Relaxed structures: InGaZnO4

One point defect at a time was put into InGaZnO4: O vacancy (next to 1 Ga and 3 In); In-on-Ga antisite; Li interstitial. The perfect cell has 28 atoms. Its lattice was held, and the atoms relaxed.

A neutral O vacancy (next to 1 Ga and 3 In) in InGaZnO4 (R3m), 28-atom cell, relaxed in PBEsol (VASP):
{"group": "R3m", "cell": {"a": 6.635, "c": 25.8}, "sites": [["Ga", "3a", 0, 0, 0.792], ["Ga", "9b", 0.0025, 0.5012, 0.7864], ["In", "3a", 0, 0, 0.0022], ["In", "9b", 0.17, 0.34, 0.3377], ["O", "3a", 0, 0, 0.1218], ["O", "3a", 0, 0, 0.2964], ["O", "3a", 0, 0, 0.8657], ["O", "9b", 0.0022, 0.5011, 0.7114], ["O", "9b", 0.1675, 0.335, 0.6282], ["O", "9b", 0.1676, 0.3353, 0.1957], ["O", "9b", 0.1705, 0.341, 0.4514], ["Zn", "3a", 0, 0, 0.22], ["Zn", "9b", 0.004, 0.502, 0.2195]]}

A neutral Li interstitial in InGaZnO4 (R3m), 28-atom cell, relaxed in PBEsol (VASP):
{"group": "R3m", "cell": {"a": 6.635, "c": 25.8}, "sites": [["Ga", "3a", 0, 0, 0.2844], ["Ga", "9b", 0.002, 0.501, 0.2876], ["In", "3a", 0, 0, 0.4988], ["In", "9b", 0.0076, 0.5038, 0.5061], ["Li", "3a", 0, 0, 0.0997], ["O", "3a", 0, 0, 0.2102], ["O", "3a", 0, 0, 0.3608], ["O", "3a", 0, 0, 0.6248], ["O", "3a", 0, 0, 0.7962], ["O", "9b", 0.0009, 0.5005, 0.6204], ["O", "9b", 0.0104, 0.5052, 0.2114], ["O", "9b", 0.0144, 0.5072, 0.793], ["O", "9b", 0.1691, 0.3381, 0.6982], ["Zn", "3a", 0, 0, 0.7197], ["Zn", "9b", 0.1733, 0.3466, 0.0485]]}
